Relaxed structures: MnCo8

Films of MnCo8 with (001) faces were cut to different thicknesses. Each has the bulk's composition, and bare surfaces. The in-plane lattice was held at the bulk's, and all atoms relaxed.

The (001) surface of MnCo8 (I4/mmm), 3.5 Å film, spin-polarized, relaxed in r2SCAN:
18
Lattice="7.521 0 0 0 7.521 0 0 0 14.7357" pbc="T T F"
Mn 3.761 3.761 6.146
Co 3.761 1.217 6.52
Co 1.217 3.761 6.52
Co 6.304 3.761 6.52
Co 3.761 6.304 6.52
Co 1.232 1.232 6.609
Co 6.289 1.232 6.609
Co 1.232 6.289 6.609
Co 6.289 6.289 6.609
Co 2.529 2.529 8.126
Co 4.992 2.529 8.126
Co 2.529 4.992 8.126
Co 4.992 4.992 8.126
Co 2.544 0 8.216
Co 4.977 0 8.216
Co 0 2.544 8.216
Co 0 4.977 8.216
Mn 0 0 8.589

The (001) surface of MnCo8 (I4/mmm), 3.5 Å film, spin-polarized, relaxed in PBEsol:
18
Lattice="7.4168 0 0 0 7.4168 0 0 0 14.7357" pbc="T T F"
Mn 3.708 3.708 6.184
Co 1.205 1.205 6.64
Co 3.708 1.213 6.582
Co 6.212 1.205 6.64
Co 1.213 3.708 6.582
Co 6.204 3.708 6.582
Co 1.205 6.212 6.64
Co 3.708 6.204 6.582
Co 6.212 6.212 6.64
Co 2.504 2.504 8.095
Co 4.913 2.504 8.095
Co 2.504 4.913 8.095
Co 4.913 4.913 8.095
Co 2.496 0 8.154
Co 4.921 0 8.154
Co 0 2.496 8.154
Co 0 4.921 8.154
Mn 0 0 8.552

The (001) surface of MnCo8 (I4/mmm), 5.2 Å film, spin-polarized, relaxed in r2SCAN:
27
Lattice="7.521 0 0 0 7.521 0 0 0 16.4713" pbc="T T F"
Mn 3.761 3.761 6.313
Co 3.761 1.217 6.543
Co 1.273 1.273 6.505
Co 6.248 1.273 6.505
Co 1.217 3.761 6.543
Co 6.304 3.761 6.543
Co 1.273 6.248 6.505
Co 6.248 6.248 6.505
Co 3.761 6.304 6.543
Mn 0 0 8.236
Co 2.519 0 8.236
Co 5.002 0 8.236
Co 0 2.519 8.236
Co 2.489 2.489 8.236
Co 5.032 2.489 8.236
Co 0 5.002 8.236
Co 2.489 5.032 8.236
Co 5.032 5.032 8.236
Co 3.761 1.217 9.928
Co 1.217 3.761 9.928
Co 6.304 3.761 9.928
Co 3.761 6.304 9.928
Co 1.273 1.273 9.967
Co 6.248 1.273 9.967
Co 1.273 6.248 9.967
Co 6.248 6.248 9.967
Mn 3.761 3.761 10.158

The (001) surface of MnCo8 (I4/mmm), 5.2 Å film, spin-polarized, relaxed in PBEsol:
27
Lattice="7.4168 0 0 0 7.4168 0 0 0 16.4713" pbc="T T F"
Mn 3.708 3.708 6.38
Co 1.258 1.258 6.527
Co 6.159 1.258 6.527
Co 1.258 6.159 6.527
Co 6.159 6.159 6.527
Co 3.708 1.198 6.565
Co 1.198 3.708 6.565
Co 6.219 3.708 6.565
Co 3.708 6.219 6.565
Mn 0 0 8.236
Co 2.482 0 8.236
Co 4.935 0 8.236
Co 2.448 2.448 8.236
Co 4.969 2.448 8.236
Co 0 2.482 8.236
Co 0 4.935 8.236
Co 2.448 4.969 8.236
Co 4.969 4.969 8.236
Co 3.708 1.198 9.906
Co 1.258 1.258 9.944
Co 6.159 1.258 9.944
Co 1.198 3.708 9.906
Co 6.219 3.708 9.906
Co 1.258 6.159 9.944
Co 3.708 6.219 9.906
Co 6.159 6.159 9.944
Mn 3.708 3.708 10.091

The (001) surface of MnCo8 (I4/mmm), 6.9 Å film, spin-polarized, relaxed in r2SCAN:
36
Lattice="7.521 0 0 0 7.521 0 0 0 18.207" pbc="T T F"
Mn 3.761 3.761 6.302
Co 3.761 1.215 6.515
Co 1.261 1.261 6.492
Co 6.26 1.261 6.492
Co 1.215 3.761 6.515
Co 6.306 3.761 6.515
Co 1.261 6.26 6.492
Co 3.761 6.306 6.515
Co 6.26 6.26 6.492
Co 2.538 0 8.216
Co 4.983 0 8.216
Co 0 2.538 8.216
Co 2.466 2.466 8.194
Co 5.055 2.466 8.194
Co 0 4.983 8.216
Co 2.466 5.055 8.194
Co 5.055 5.055 8.194
Mn 0 0 8.267
Mn 3.761 3.761 9.94
Co 3.761 1.223 9.991
Co 1.294 1.294 10.013
Co 6.227 1.294 10.013
Co 1.223 3.761 9.991
Co 6.298 3.761 9.991
Co 1.294 6.227 10.013
Co 6.227 6.227 10.013
Co 3.761 6.298 9.991
Co 2.545 0 11.692
Co 4.976 0 11.692
Co 0 2.545 11.692
Co 2.499 2.499 11.715
Co 5.022 2.499 11.715
Co 0 4.976 11.692
Co 2.499 5.022 11.715
Co 5.022 5.022 11.715
Mn 0 0 11.905

The (001) surface of MnCo8 (I4/mmm), 6.9 Å film, spin-polarized, relaxed in PBEsol:
36
Lattice="7.4168 0 0 0 7.4168 0 0 0 18.207" pbc="T T F"
Mn 3.708 3.708 6.344
Co 1.244 1.244 6.541
Co 6.173 1.244 6.541
Co 1.244 6.173 6.541
Co 6.173 6.173 6.541
Co 3.708 1.191 6.584
Co 1.191 3.708 6.584
Co 6.226 3.708 6.584
Co 3.708 6.226 6.584
Mn 0 0 8.249
Co 2.489 0 8.239
Co 4.928 0 8.239
Co 2.442 2.442 8.207
Co 4.975 2.442 8.207
Co 0 2.489 8.239
Co 0 4.928 8.239
Co 2.442 4.975 8.207
Co 4.975 4.975 8.207
Co 3.708 1.219 9.968
Co 1.266 1.266 10
Co 6.151 1.266 10
Co 1.219 3.708 9.968
Mn 3.708 3.708 9.958
Co 6.198 3.708 9.968
Co 1.266 6.151 10
Co 3.708 6.198 9.968
Co 6.151 6.151 10
Co 2.517 0 11.623
Co 4.9 0 11.623
Co 0 2.517 11.623
Co 0 4.9 11.623
Co 2.465 2.465 11.666
Co 4.952 2.465 11.666
Co 2.465 4.952 11.666
Co 4.952 4.952 11.666
Mn 0 0 11.863
